Sc2AlInN4 (Pmma)

Sc2AlInN4 was derived from ScInN2 (I41/amd; itself made from ScN by substitution) by making a 2 + 2 superlattice of In and Al (001) planes.

We optimised the atoms and lattice with plane-wave PBEsol in VASP, keeping the symmetry. For comparison we relaxed it with the machine-learned potential SevenNet-0+D3(BJ).

Computing times, on virtual CPUs of a shared server
Method | k-points | One run
PBEsol (VASP) | 6×6×3 | 3.8 min on 4 CPUs
SevenNet-0+D3(BJ) | n/a | 1.8 s on 1 CPU
One run is the wall time to compute the 16-atom cell from scratch, at fixed geometry with those k-points, plus any analysis of its bands, orbitals and charges, which differs between methods.

In PBEsol, the conduction edge lies off the points of symmetry and was only roughly located, which at times puts the electron mass 10% or more off.

Orthorhombic, Pmma (No. 51), with a = 4.486 Å, b = 4.481 Å, c = 8.757 Å
N 2f (1/4, 1/2, 0.369), 2e (1/4, 0, 0.114), 2f (3/4, 1/2, 0.118), 2e (1/4, 0, 0.643)
Sc 2f (1/4, 1/2, 0.120), 2e (1/4, 0, 0.365)
Al 2e (3/4, 0, 0.118)
In 2f (1/4, 1/2, 0.629)

Sc has 6 N at 2.09 to 2.43 Å; Al has 6 N at 2.03 to 2.24 Å; In has 6 N at 2.21 to 2.27 Å.

Band gap (eV): PBEsol gives 1.29
Formation energy (eV/atom): PBEsol gives −1.212, SevenNet-0+D3(BJ) gives −1.283
Volume per atom (Å³): PBEsol gives 11.00, SevenNet-0+D3(BJ) gives 10.98
Harmonic-mean electron mass (m_e): PBEsol gives 0.548

In PBEsol the gap is indirect; the valence edge is mainly N p; the conduction edge is mainly Sc d.

At 0 K, SevenNet-0+D3(BJ) finds it unstable, with imaginary vibration at the zone centre (down to 197i cm⁻¹).